Cs2K3AuO2Te (P-4m2)

This crystal was derived from K5AuO2Te (P4/mmm) by replacing 40% of the K by Rb in an ordered pattern, then replacing Rb by Cs.

HSE06: hybrid DFT (our DFT code), gave the structure
r2SCAN: meta-GGA DFT (our DFT code), relaxed for itself
SevenNet-0: machine-learned potential, relaxed for itself

Computing times, on virtual CPUs of a shared AMD EPYC server
Method | k-points | One run
HSE06 (our DFT code) | 5×5×3 | 69 s on 4 CPUs
HSE06 (VASP) | 3×3×2 | not given
r2SCAN (our DFT code) | 5×5×3 | 54 s on 1 CPU
r2SCAN+D3(BJ)-ATM (our DFT code) | 5×5×3 | 42 s on 1 CPU
TM (VASP) | 5×5×3 | not given
HISS (our DFT code) | 3×3×2 | 1.8 min on 1 CPU
SevenNet-0 | n/a | under 1 s on 1 CPU
One run is the wall time to compute the 9-atom cell from scratch, at fixed geometry with those k-points, plus any analysis of its bands, orbitals and charges, which differs between methods. Semilocal runs correct the energies, forces and stresses of HSE06 (VASP) and HISS (our DFT code) for a coarse k-mesh, and a single run's time leaves them out.

Spin-orbit coupling is left out of the properties listed below, though the crystal holds Te.

The crystal is tetragonal (P-4m2). Its primitive cell in fractional coordinates:
a, b, c = 5.768, 5.768, 9.249 Å; α, β, γ = 90°, 90°, 90°
O 0 0 0.2835
O 0 0 0.7165
K 0 0 0
K 0 0.5 0.7493
K 0.5 0 0.2507
Cs 0 0.5 0.2717
Cs 0.5 0 0.7283
Te 0.5 0.5 0
Au 0 0 0.5

Cs has 2 O at 2.89 and 2 Te at 3.83 Å.

Property | Method and value
Band gap (eV) | HSE06 gives 2.42, r2SCAN gives 1.54
Formation energy (eV/atom) | HSE06 gives −1.032, r2SCAN gives −1.165, SevenNet-0 gives −1.063
Volume per atom (Å³) | HSE06 gives 34.19, r2SCAN gives 33.93, SevenNet-0 gives 34.93
Bulk modulus (GPa) | SevenNet-0 gives 17
Harmonic-mean electron mass (m_e) | r2SCAN gives 1.088

In HSE06 the gap is indirect; the valence edge is mainly O p and Au d. LDA in the program GPAW disagrees on the volume per atom, giving 31.22 Å³.

At 0 K, PBEsol in our DFT code finds a vibration that is very soft or unstable.